Tetragonal Co4Fe2PtNi3 from first principles

This crystal was derived from Mn4Fe2PtNi3 (P4mm; itself made from NiMn by substitution) by replacing Mn by Co.

How was it computed?
PBEsol: plane-wave DFT, gave the structure
MACE-MPA-0: machine-learned potential, relaxed for itself

Computing times, on virtual CPUs of a shared AMD EPYC server
Method | k-points | One run
PBEsol | 12×12×3 | 2.4 min on 1 CPU
r2SCAN | 12×12×3 | 2.2 min on 1 CPU
MACE-MPA-0 | n/a | under 1 s on 1 CPU
One run is the wall time to compute the 10-atom cell from scratch, at fixed geometry with those k-points, plus any analysis of its bands, orbitals and charges, which differs between methods.

A machine-learned potential finds that this structure, once disturbed, distorts and gains at least 20 meV per atom. The density of states is a broadened average over interpolated bands, and can be 20% or more from the value at the Fermi level itself. Bulk Co4Fe2PtNi3 was computed with parallel spins. At its relaxed geometry under PBEsol, the lower of two antiparallel starts ends within 15 meV per magnetic atom, so the true order is left open.

What does the calculation predict?
Method | Formation energy (eV/atom) | Spin moment per atom (μB) | Volume per atom (Å³) | Density of states at E_F (states/eV per atom)
PBEsol | 0.036 | 1.43 | 11.17 | 1.10
MACE-MPA-0 | 0.026 | n/a | 11.81 | n/a

It has no band gap in PBEsol, and the states at the Fermi level are mainly Ni d and Co d. r2SCAN in a DFT program disagrees on the density of states at E_F, giving 0.72 states/eV per atom. The hybrid HSE06 in a DFT program has no result, as its electronic state failed the program's own checks.

What is known of its stability?
At 0 K, MACE-MPA-0 finds almost no stiffness against one strain. In PBEsol it is unstable against its elements.

Where are the atoms?
data_Co4Fe2PtNi3
_symmetry_space_group_name_H-M 'P4mm'
_symmetry_Int_Tables_number 99
_cell_length_a 2.844
_cell_length_b 2.844
_cell_length_c 13.808
_cell_angle_alpha 90
_cell_angle_beta 90
_cell_angle_gamma 90
loop_
_atom_site_label
_atom_site_fract_x
_atom_site_fract_y
_atom_site_fract_z
Co1 0 0 0.0132
Co2 0 0 0.2
Co3 0 0 0.3953
Co4 0 0 0.5911
Fe1 0.5 0.5 0.2942
Fe2 0.5 0.5 0.4952
Ni1 0.5 0.5 0.1039
Ni2 0.5 0.5 0.6856
Ni3 0.5 0.5 0.92
Pt1 0 0 0.8016